Relaxed structures: In7AlAs8

One point defect at a time was put into In7AlAs8: In vacancy (site 1 of 3); As-on-In antisite (site 3 of 3). The perfect cell has 32 atoms. Its lattice was held, and the atoms relaxed.

In7AlAs8 (I-4m2), relaxed in PBEsol (VASP):
{"group": "I-4m2", "cell": {"a": 8.541, "c": 12.08}, "sites": [["Al", "2d", 0, 0.5, 0.75], ["As", "8i", 0, 0.25, 0.1249], ["As", "8i", 0, 0.2601, 0.6301], ["In", "2c", 0, 0.5, 0.25], ["In", "4e", 0, 0, 0.2506], ["In", "8g", 0.2493, 0.2493, 0.5]]}

In7AlAs8 (I-4m2), relaxed in GAM (VASP):
{"group": "I-4m2", "cell": {"a": 8.792, "c": 12.433}, "sites": [["Al", "2d", 0, 0.5, 0.75], ["As", "8i", 0, 0.2502, 0.125], ["As", "8i", 0, 0.261, 0.6307], ["In", "2c", 0, 0.5, 0.25], ["In", "4e", 0, 0, 0.25], ["In", "8g", 0.2498, 0.2498, 0.5]]}

A neutral In vacancy (site 1 of 3) in In7AlAs8 (I-4m2), 32-atom cell, relaxed in PBEsol (VASP):
{"group": "Pmm2", "cell": {"a": 8.541, "b": 8.541, "c": 12.08}, "sites": [["Al", "1b", 0, 0.5, 0.7531], ["Al", "1c", 0.5, 0, 0.2517], ["As", "2e", 0.2164, 0, 0.8518], ["As", "2e", 0.2595, 0, 0.3731], ["As", "2f", 0.2406, 0.5, 0.8727], ["As", "2f", 0.25, 0.5, 0.3771], ["As", "2g", 0, 0.2488, 0.1231], ["As", "2g", 0, 0.2495, 0.645], ["As", "2h", 0.5, 0.2356, 0.1257], ["As", "2h", 0.5, 0.2474, 0.6269], ["In", "1a", 0, 0, 0.2514], ["In", "1b", 0, 0.5, 0.2491], ["In", "1c", 0.5, 0, 0.7593], ["In", "1d", 0.5, 0.5, 0.2461], ["In", "1d", 0.5, 0.5, 0.7518], ["In", "4i", 0.2422, 0.2485, 0.5071], ["In", "4i", 0.2484, 0.2373, 0.9922]]}

A neutral As-on-In antisite (site 3 of 3) in In7AlAs8 (I-4m2), 32-atom cell, relaxed in PBEsol (VASP):
32
Lattice="-6.0396 0 -6.0396 -6.0396 0 6.0396 0 12.0803 0" pbc="T T T"
In -6.05 9.067 -6.002
As -4.495 4.467 -4.49
As -7.62 7.613 -4.451
In -6.035 6.044 -3.027
Al -9.055 9.037 -2.966
In -3.018 9.079 -2.974
In -6.037 12.054 -3.026
As -4.457 1.602 -1.655
As -7.584 10.495 -1.55
As -10.539 1.509 -1.511
As -7.561 4.526 -1.534
As -4.532 7.55 -1.492
As -1.534 10.645 -1.439
In -9.022 0 0
As -3.089 0 0
In -6.019 3.015 -0.046
In -9.084 6.04 0
In -3 6.04 0
In -6.019 9.066 0.046
As -1.534 1.435 1.439
As -4.532 4.53 1.492
As -7.561 7.554 1.534
As -10.539 10.571 1.511
As -7.584 1.586 1.55
As -4.457 10.478 1.655
In -6.037 0.026 3.026
Al -9.055 3.044 2.966
In -3.018 3.001 2.974
In -6.035 6.036 3.027
As -7.62 4.467 4.451
As -4.495 7.613 4.49
In -6.05 3.013 6.002

A neutral As-on-In antisite (site 3 of 3) in In7AlAs8 (I-4m2), 32-atom cell, relaxed in GAM (VASP):
32
Lattice="-6.2166 0 -6.2166 -6.2166 0 6.2166 0 12.4331 0" pbc="T T T"
In -6.225 9.336 -6.166
As -4.618 4.587 -4.616
As -7.849 7.839 -4.571
In -6.217 6.212 -3.11
Al -9.326 9.305 -3.06
In -3.118 9.344 -3.059
In -6.208 12.413 -3.118
As -4.573 1.655 -1.692
As -10.85 1.549 -1.561
As -7.785 4.651 -1.58
As -7.816 10.8 -1.607
As -4.667 7.767 -1.537
As -1.583 10.957 -1.47
In -9.291 0 0
As -3.129 0 0
In -6.2 3.109 -0.039
In -9.345 6.217 0
In -3.097 6.217 0
In -6.2 9.324 0.039
As -1.583 1.476 1.47
As -4.667 4.666 1.537
As -7.816 1.633 1.607
As -7.785 7.782 1.58
As -10.85 10.884 1.561
As -4.573 10.779 1.692
In -6.208 0.02 3.118
Al -9.326 3.128 3.06
In -3.118 3.089 3.059
In -6.217 6.221 3.11
As -7.849 4.594 4.571
As -4.618 7.847 4.616
In -6.225 3.097 6.166
